Relaxed structures: ZrSSe

One point defect at a time was put into ZrSSe: S vacancy (site 4 of 4); S-on-Se antisite (site 1 of 4). The perfect cell has 36 atoms. Its lattice was held, and the atoms relaxed.

ZrSSe (P3m1), relaxed in r2SCAN+D3(BJ):
{"group": "P3m1", "cell": {"a": 3.728, "c": 24.039}, "sites": [["S", "1a", 0, 0, 0.0579], ["S", "1b", "1/3", "2/3", 0.4401], ["S", "1b", "1/3", "2/3", 0.6901], ["S", "1b", "1/3", "2/3", 0.9402], ["Se", "1a", 0, 0, 0.3152], ["Se", "1a", 0, 0, 0.565], ["Se", "1a", 0, 0, 0.8151], ["Se", "1b", "1/3", "2/3", 0.1828], ["Zr", "1c", "2/3", "1/3", 0.249], ["Zr", "1c", "2/3", "1/3", 0.4978], ["Zr", "1c", "2/3", "1/3", 0.7478], ["Zr", "1c", "2/3", "1/3", 0.999]]}

ZrSSe (P3m1), relaxed in rVV10:
{"group": "P3m1", "cell": {"a": 3.762, "c": 24.033}, "sites": [["S", "1a", 0, 0, 0.9414], ["S", "1b", "1/3", "2/3", 0.0607], ["S", "1b", "1/3", "2/3", 0.3106], ["S", "1b", "1/3", "2/3", 0.5607], ["Se", "1a", 0, 0, 0.1836], ["Se", "1a", 0, 0, 0.4337], ["Se", "1a", 0, 0, 0.6836], ["Se", "1b", "1/3", "2/3", 0.8187], ["Zr", "1c", "2/3", "1/3", 0.0011], ["Zr", "1c", "2/3", "1/3", 0.2524], ["Zr", "1c", "2/3", "1/3", 0.5024], ["Zr", "1c", "2/3", "1/3", 0.7512]]}

A neutral S vacancy (site 4 of 4) in ZrSSe (P3m1), 36-atom cell, spin-polarized, relaxed in r2SCAN+D3(BJ):
{"group": "P31m", "cell": {"a": 6.458, "c": 24.039}, "sites": [["S", "2b", "1/3", "2/3", 0.9399], ["S", "3c", 0, 0.6666, 0.3094], ["S", "3c", 0, 0.6667, 0.5599], ["S", "3c", 0, 0.7054, 0.0578], ["Se", "1a", 0, 0, 0.1846], ["Se", "1a", 0, 0, 0.4348], ["Se", "1a", 0, 0, 0.6851], ["Se", "2b", "1/3", "2/3", 0.1841], ["Se", "2b", "1/3", "2/3", 0.4348], ["Se", "2b", "1/3", "2/3", 0.6851], ["Se", "3c", 0, 0.6673, 0.8177], ["Zr", "3c", 0, 0.3333, 0.5021], ["Zr", "3c", 0, 0.3334, 0.2518], ["Zr", "3c", 0, 0.3334, 0.7511], ["Zr", "3c", 0, 0.3902, 0.0055]]}

A neutral S vacancy (site 4 of 4) in ZrSSe (P3m1), 36-atom cell, spin-polarized, relaxed in rVV10:
{"group": "P31m", "cell": {"a": 6.516, "c": 24.033}, "sites": [["S", "2b", "1/3", "2/3", 0.9389], ["S", "3c", 0, 0.6666, 0.3101], ["S", "3c", 0, 0.6667, 0.5608], ["S", "3c", 0, 0.705, 0.0583], ["Se", "1a", 0, 0, 0.1833], ["Se", "1a", 0, 0, 0.4336], ["Se", "1a", 0, 0, 0.6841], ["Se", "2b", "1/3", "2/3", 0.1827], ["Se", "2b", "1/3", "2/3", 0.4336], ["Se", "2b", "1/3", "2/3", 0.6841], ["Se", "3c", 0, 0.6675, 0.8194], ["Zr", "3c", 0, 0.3333, 0.5024], ["Zr", "3c", 0, 0.3335, 0.252], ["Zr", "3c", 0, 0.3335, 0.7514], ["Zr", "3c", 0, 0.3901, 0.0051]]}

A neutral S-on-Se antisite (site 1 of 4) in ZrSSe (P3m1), 36-atom cell, relaxed in r2SCAN+D3(BJ):
{"group": "P31m", "cell": {"a": 6.458, "c": 24.039}, "sites": [["S", "1a", 0, 0, 0.1912], ["S", "1a", 0, 0, 0.9428], ["S", "2b", "1/3", "2/3", 0.9428], ["S", "3c", 0, 0.6639, 0.3088], ["S", "3c", 0, 0.6667, 0.5596], ["S", "3c", 0, 0.667, 0.0605], ["Se", "1a", 0, 0, 0.4346], ["Se", "1a", 0, 0, 0.6848], ["Se", "2b", "1/3", "2/3", 0.1838], ["Se", "2b", "1/3", "2/3", 0.4346], ["Se", "2b", "1/3", "2/3", 0.6848], ["Se", "3c", 0, 0.6667, 0.8173], ["Zr", "3c", 0, 0.3301, 0.2507], ["Zr", "3c", 0, 0.3333, 0.0017], ["Zr", "3c", 0, 0.3333, 0.5019], ["Zr", "3c", 0, 0.3333, 0.7511]]}

A neutral S-on-Se antisite (site 1 of 4) in ZrSSe (P3m1), 36-atom cell, relaxed in rVV10:
{"group": "P31m", "cell": {"a": 6.516, "c": 24.033}, "sites": [["S", "1a", 0, 0, 0.1904], ["S", "1a", 0, 0, 0.9421], ["S", "2b", "1/3", "2/3", 0.9422], ["S", "3c", 0, 0.6636, 0.3095], ["S", "3c", 0, 0.6667, 0.5603], ["S", "3c", 0, 0.667, 0.0614], ["Se", "1a", 0, 0, 0.4332], ["Se", "1a", 0, 0, 0.6837], ["Se", "2b", "1/3", "2/3", 0.1824], ["Se", "2b", "1/3", "2/3", 0.4333], ["Se", "2b", "1/3", "2/3", 0.6837], ["Se", "3c", 0, 0.6667, 0.8188], ["Zr", "3c", 0, 0.3299, 0.2508], ["Zr", "3c", 0, 0.3333, 0.0018], ["Zr", "3c", 0, 0.3333, 0.502], ["Zr", "3c", 0, 0.3333, 0.7512]]}
